Relaxed structures: SnS

A uniaxial stress strained SnS along [010]. Positive strain is tensile. The atoms and the rest of the lattice relaxed, so that the only stress is the imposed one.

SnS (Cmcm), unstable to distortion according to a learned potential, relaxed in r2SCAN+rVV10 (VASP):
{"group": "Cmcm", "cell": {"a": 4.066, "b": 11.562, "c": 4.066}, "sites": [["S", "4c", 0, 0.3479, 0.75], ["Sn", "4c", 0, 0.1251, 0.75]]}

SnS (Cmcm), -1.6% uniaxial strain along [010], relaxed in r2SCAN+rVV10 (VASP):
{"group": "Cmcm", "cell": {"a": 4.075, "b": 11.377, "c": 4.071}, "sites": [["S", "4c", 0, 0.35, 0.25], ["Sn", "4c", 0, 0.1243, 0.25]]}

SnS (Cmcm), -1.6% uniaxial strain along [010], relaxed in rev-vdW-DF2 (VASP):
{"group": "Cmcm", "cell": {"a": 4.091, "b": 11.329, "c": 4.109}, "sites": [["S", "4c", 0, 0.3534, 0.75], ["Sn", "4c", 0, 0.1243, 0.75]]}

SnS (Cmcm), -0.8% uniaxial strain along [010], relaxed in r2SCAN+rVV10 (VASP):
{"group": "Cmcm", "cell": {"a": 4.07, "b": 11.469, "c": 4.069}, "sites": [["S", "4c", 0, 0.3489, 0.25], ["Sn", "4c", 0, 0.1247, 0.25]]}

SnS (Cmcm), -0.8% uniaxial strain along [010], relaxed in rev-vdW-DF2 (VASP):
{"group": "Cmcm", "cell": {"a": 4.088, "b": 11.421, "c": 4.105}, "sites": [["S", "4c", 0, 0.3523, 0.75], ["Sn", "4c", 0, 0.1246, 0.75]]}

SnS (Cmcm), +0.8% uniaxial strain along [010], relaxed in r2SCAN+rVV10 (VASP):
{"group": "Cmcm", "cell": {"a": 4.062, "b": 11.654, "c": 4.065}, "sites": [["S", "4c", 0, 0.3468, 0.75], ["Sn", "4c", 0, 0.1256, 0.75]]}

SnS (Cmcm), +0.8% uniaxial strain along [010], relaxed in rev-vdW-DF2 (VASP):
{"group": "Cmcm", "cell": {"a": 4.083, "b": 11.605, "c": 4.098}, "sites": [["S", "4c", 0, 0.3501, 0.75], ["Sn", "4c", 0, 0.1255, 0.75]]}

SnS (Cmcm), +1.6% uniaxial strain along [010], relaxed in r2SCAN+rVV10 (VASP):
{"group": "Cmcm", "cell": {"a": 4.059, "b": 11.747, "c": 4.063}, "sites": [["S", "4c", 0, 0.3457, 0.75], ["Sn", "4c", 0, 0.1261, 0.75]]}

SnS (Cmcm), +1.6% uniaxial strain along [010], relaxed in rev-vdW-DF2 (VASP):
{"group": "Cmcm", "cell": {"a": 4.081, "b": 11.697, "c": 4.095}, "sites": [["S", "4c", 0, 0.349, 0.75], ["Sn", "4c", 0, 0.1259, 0.75]]}

SnS (Cmcm), +1.6% uniaxial strain along [010], other dimensions held, relaxed in r2SCAN+rVV10 (VASP):
{"group": "Cmcm", "cell": {"a": 4.066, "b": 11.747, "c": 4.067}, "sites": [["S", "4c", 0, 0.3459, 0.75], ["Sn", "4c", 0, 0.1263, 0.75]]}

SnS (Cmcm), +1.6% uniaxial strain along [010], other dimensions held, relaxed in rev-vdW-DF2 (VASP):
{"group": "Cmcm", "cell": {"a": 4.086, "b": 11.697, "c": 4.101}, "sites": [["S", "4c", 0, 0.3492, 0.75], ["Sn", "4c", 0, 0.1261, 0.75]]}
